Relaxed structures: Zr

Hydrostatic pressure was applied to Zr. The atoms and the lattice relaxed at each pressure.

Zr (P63/mmc), at 2 GPa, relaxed in PBEsol (VASP):
{"group": "P6_3/mmc", "cell": {"a": 3.161, "c": 5.095}, "sites": [["Zr", "2c", "1/3", "2/3", 0.25]]}

Zr (P63/mmc), at 2 GPa, relaxed in LDA (Quantum ESPRESSO):
{"group": "P6_3/mmc", "cell": {"a": 3.12, "c": 5.072}, "sites": [["Zr", "2c", "1/3", "2/3", 0.25]]}

Zr (P63/mmc), at 2 GPa, relaxed in r2SCAN (VASP):
{"group": "P6_3/mmc", "cell": {"a": 3.223, "c": 5.118}, "sites": [["Zr", "2c", "1/3", "2/3", 0.25]]}

Zr (P63/mmc), at 4 GPa, relaxed in PBEsol (VASP):
{"group": "P6_3/mmc", "cell": {"a": 3.138, "c": 5.074}, "sites": [["Zr", "2c", "1/3", "2/3", 0.25]]}

Zr (P63/mmc), at 4 GPa, relaxed in LDA (Quantum ESPRESSO):
{"group": "P6_3/mmc", "cell": {"a": 3.097, "c": 5.054}, "sites": [["Zr", "2c", "1/3", "2/3", 0.25]]}

Zr (P63/mmc), at 4 GPa, relaxed in r2SCAN (VASP):
{"group": "P6_3/mmc", "cell": {"a": 3.201, "c": 5.09}, "sites": [["Zr", "2c", "1/3", "2/3", 0.25]]}

Zr (P63/mmc), at 8 GPa, relaxed in PBEsol (VASP):
{"group": "P6_3/mmc", "cell": {"a": 3.094, "c": 5.039}, "sites": [["Zr", "2c", "1/3", "2/3", 0.25]]}

Zr (P63/mmc), at 8 GPa, relaxed in LDA (Quantum ESPRESSO):
{"group": "P6_3/mmc", "cell": {"a": 3.054, "c": 5.024}, "sites": [["Zr", "2c", "1/3", "2/3", 0.25]]}

Zr (P63/mmc), at 8 GPa, relaxed in r2SCAN (VASP):
{"group": "P6_3/mmc", "cell": {"a": 3.161, "c": 5.041}, "sites": [["Zr", "2c", "1/3", "2/3", 0.25]]}
